Trigonal Be2Cd2Se3Te from first principles

Be2Cd2Se3Te was built from Mg2Cd2Se3Te (P3m1; itself made from CdSe by substitution) by replacing Mg by Be.

VASP relaxed the cell in PBEsol, with PBE PAW potentials (Be, Se, Cd, Te), a 450 eV cutoff, Gaussian smearing of 0.02 eV. That geometry also served for the hybrid HSE06@PBE (GPAW) and TASK (GPAW).

Computing times, on virtual CPUs of a shared server
Method | k-points | One run
PBEsol (VASP) | 7×7×2 | not given
TASK (GPAW) | 7×7×2 | 1.9 min on 2 CPUs
HSE06@PBE (GPAW) | 4×4×1 | 31 s on 2 CPUs
One run is the wall time to compute the 8-atom cell from scratch, at fixed geometry with those k-points, plus any analysis of its bands, orbitals and charges, which differs between methods.

Spin-orbit coupling is left out of the properties listed below, though the crystal holds Te.

data_Be2Cd2Se3Te
_symmetry_space_group_name_H-M 'P3m1'
_symmetry_Int_Tables_number 156
_cell_length_a 4.021
_cell_length_b 4.021
_cell_length_c 13.536
_cell_angle_alpha 90
_cell_angle_beta 90
_cell_angle_gamma 120
loop_
_atom_site_label
_atom_site_fract_x
_atom_site_fract_y
_atom_site_fract_z
Be1 0 0 0.5273
Be2 0.3333 0.6667 0.7394
Se1 0 0 0.1771
Se2 0.3333 0.6667 0.9018
Se3 0 0 0.6916
Cd1 0.3333 0.6667 0.2622
Cd2 0 0 0.9859
Te1 0.3333 0.6667 0.4666

Property | Method and value
Band gap (eV) | PBEsol gives 1.11, HSE06@PBE gives 2.03, TASK gives 2.52
Formation energy (eV/atom) | PBEsol gives −0.496
Volume per atom (Å³) | PBEsol gives 23.69
Bulk modulus (GPa) | PBEsol gives 57
Harmonic-mean electron mass (m_e) | PBEsol gives 0.132, TASK gives 0.218
Harmonic-mean hole mass (m_e) | PBEsol gives 0.31, TASK gives 0.43
Shear modulus (GPa) | PBEsol gives 22

In PBEsol the gap is direct; the valence edge is mainly Se p; the conduction edge is mainly Se s and Cd s.

At 0 K, PBEsol finds no imaginary vibration at the zone centre.